Relaxed structures: BaCaF4

In BaCaF4, one Ba atom in 4 was replaced by Na or Lu. All runs used one cell of 24 atoms, in which the atoms and the lattice relaxed.

BaCaF4 (R-3m), relaxed in PBE (VASP):
{"group": "R-3m", "cell": {"a": 4.208, "c": 20.29}, "sites": [["Ba", "3a", 0, 0, 0], ["Ca", "3b", 0, 0, 0.5], ["F", "6c", 0, 0, 0.1334], ["F", "6c", 0, 0, 0.3846]]}

Na substituting for Ba in BaCaF4 (R-3m), 1 in 4, spin-polarized, relaxed in PBE (VASP):
{"group": "R-3m", "cell": {"a": 8.238, "c": 20.445}, "sites": [["Ba", "9e", 0, 0.5, 0], ["Ca", "3b", 0, 0, 0.5], ["Ca", "9d", 0, 0.5, 0.5], ["F", "6c", 0, 0, 0.1403], ["F", "6c", 0, 0, 0.3864], ["F", "18h", 0.0003, 0.5002, 0.1336], ["F", "18h", 0.0137, 0.5068, 0.6139], ["Na", "3a", 0, 0, 0]]}

Lu substituting for Ba in BaCaF4 (R-3m), 1 in 4, spin-polarized, relaxed in PBE (VASP):
{"group": "R3m", "cell": {"a": 8.153, "c": 20.7}, "sites": [["Ba", "9b", 0.0094, 0.5047, 0.9955], ["Ca", "3a", 0, 0, 0.4989], ["Ca", "9b", 0.0097, 0.5049, 0.4999], ["F", "3a", 0, 0, 0.1208], ["F", "3a", 0, 0, 0.3905], ["F", "3a", 0, 0, 0.6116], ["F", "3a", 0, 0, 0.8563], ["F", "9b", 0.0014, 0.5007, 0.8649], ["F", "9b", 0.0706, 0.5353, 0.6219], ["F", "9b", 0.1682, 0.3363, 0.4617], ["F", "9b", 0.1827, 0.3654, 0.7145], ["Lu", "3a", 0, 0, 0.0146]]}
